Tetragonal K2La2ZrSn3O12 from first principles

K2La2ZrSn3O12 was built from KScTi2O6 (P4/mmm; itself made from BaTiO3 by substitution) by replacing Sc by La, then replacing Ti by Sn, then replacing 25% of the Sn by Zr in an ordered pattern.

PBE: plane-wave DFT, gave the structure
PBE0+D3(BJ)-ATM: hybrid DFT, at the PBE geometry
SevenNet-0: machine-learned potential, relaxed for itself

Computing times, on virtual CPUs of a shared Intel Xeon (Granite Rapids) server
Method | k-points | One run
PBE | 4×4×4 | 1.7 min on 1 CPU
r2SCAN+D3(BJ)-ATM | 4×4×4 | 69 s on 1 CPU
PBE0+D3(BJ)-ATM | 2×2×2 | 2.9 min on 1 CPU
SevenNet-0 | n/a | under 1 s on 1 CPU
One run is the wall time to compute the 20-atom cell from scratch, at fixed geometry with those k-points, plus any analysis of its bands, orbitals and charges, which differs between methods.

A machine-learned potential finds that this structure, once disturbed, distorts and gains at least 15 meV per atom.

data_K2La2ZrSn3O12
_symmetry_space_group_name_H-M 'I4mm'
_symmetry_Int_Tables_number 107
_cell_length_a 5.813
_cell_length_b 5.813
_cell_length_c 16.534
_cell_angle_alpha 90
_cell_angle_beta 90
_cell_angle_gamma 90
loop_
_atom_site_label
_atom_site_fract_x
_atom_site_fract_y
_atom_site_fract_z
O1 0 0 0.0005
O2 0 0 0.4997
O3 0.2489 0.2489 0.1407
O4 0 0 0.7511
O5 0 0 0.2515
O6 0.2503 0.2503 0.3581
K1 0 0.5 0.4992
La1 0 0.5 0.2509
Zr1 0 0 0.6232
Sn1 0 0 0.1244
Sn2 0 0 0.8775
Sn3 0 0 0.3767

Property | Method and value
Band gap (eV) | PBE gives 2.51, PBE0+D3(BJ)-ATM gives 4.81
Formation energy (eV/atom) | PBE gives −2.367, SevenNet-0 gives −2.410
Volume per atom (Å³) | PBE gives 13.97, SevenNet-0 gives 14.04

In PBE the gap is indirect; the valence edge is mainly O p; the conduction edge is mainly Sn s and O p.

At 0 K, PBE finds it unstable, with imaginary vibration at the zone centre (down to 134i cm⁻¹).